Crystal record: Mg7S2Se3Te2 (R3m)

Mg7S2Se3Te2 was built from Cd7S2Se3Te2 (R3m; itself made from CdSe by substitution) by replacing Cd by Mg.

Method
The geometry is from r2SCAN (our DFT code, 500 eV cutoff) under symmetry constraints. Values from the hybrid HSE06 (our DFT code) and PBEsol (our DFT code) follow a separate relaxation.

Computing times, on virtual CPUs of a shared AMD EPYC server
Method | k-points | One run
r2SCAN (our DFT code) | 7×7×7 | 2.3 min on 2 CPUs
PBEsol (our DFT code) | 7×7×7 | 3 min on 1 CPU
r2SCAN+rVV10 (our DFT code) | 7×7×7 | 79 s on 2 CPUs
TASK (VASP) | 7×7×7 | not given
HSE12s (our DFT code) | 4×4×4 | 61 s on 6 CPUs
HSE06 (our DFT code) | 4×4×4 | 68 s on 6 CPUs
One run is the wall time to compute the 14-atom cell from scratch, at fixed geometry with those k-points, plus any analysis of its bands, orbitals and charges, which differs between methods. Semilocal runs correct the energies, forces and stresses of HSE12s (our DFT code) and HSE06 (our DFT code) for a coarse k-mesh, and a single run's time leaves them out.

Spin-orbit coupling is left out of the properties listed below, though the crystal holds Te. The formation energy's elemental references include the S8 molecule. The HSE06 k-mesh is coarse, which can put its gap about 0.1 eV off.

Structure
data_Mg7S2Se3Te2
_symmetry_space_group_name_H-M 'R3m'
_symmetry_Int_Tables_number 160
_cell_length_a 4.244
_cell_length_b 4.244
_cell_length_c 73.159
_cell_angle_alpha 90
_cell_angle_beta 90
_cell_angle_gamma 120
loop_
_atom_site_label
_atom_site_fract_x
_atom_site_fract_y
_atom_site_fract_z
S1 0 0 0.6108
S2 0 0 0.7469
Se1 0 0 0.322
Se2 0 0 0.1787
Se3 0 0 0.0353
Mg1 0 0 0.0001
Mg2 0 0 0.2868
Mg3 0 0 0.5774
Mg4 0 0 0.8567
Mg5 0 0 0.1435
Mg6 0 0 0.4229
Mg7 0 0 0.7134
Te1 0 0 0.8948
Te2 0 0 0.461

Stability
At 0 K, r2SCAN finds no imaginary vibration at the zone centre.

Properties
Property | r2SCAN | HSE06 | PBEsol
Band gap (eV) | 2.00 | 2.25 | 1.29
Formation energy (eV/atom) | −1.366 | −1.312 | −1.127
Volume per atom (Å³) | 27.18 | 27.20 | 26.95
Harmonic-mean electron mass (m_e) | 0.242 | 0.229 | 0.206
Harmonic-mean hole mass (m_e) | 0.53 | 0.50 | 0.48

In r2SCAN the gap is direct; the valence edge is mainly Te p. TASK in the program VASP disagrees on the band gap, giving 3.51 eV.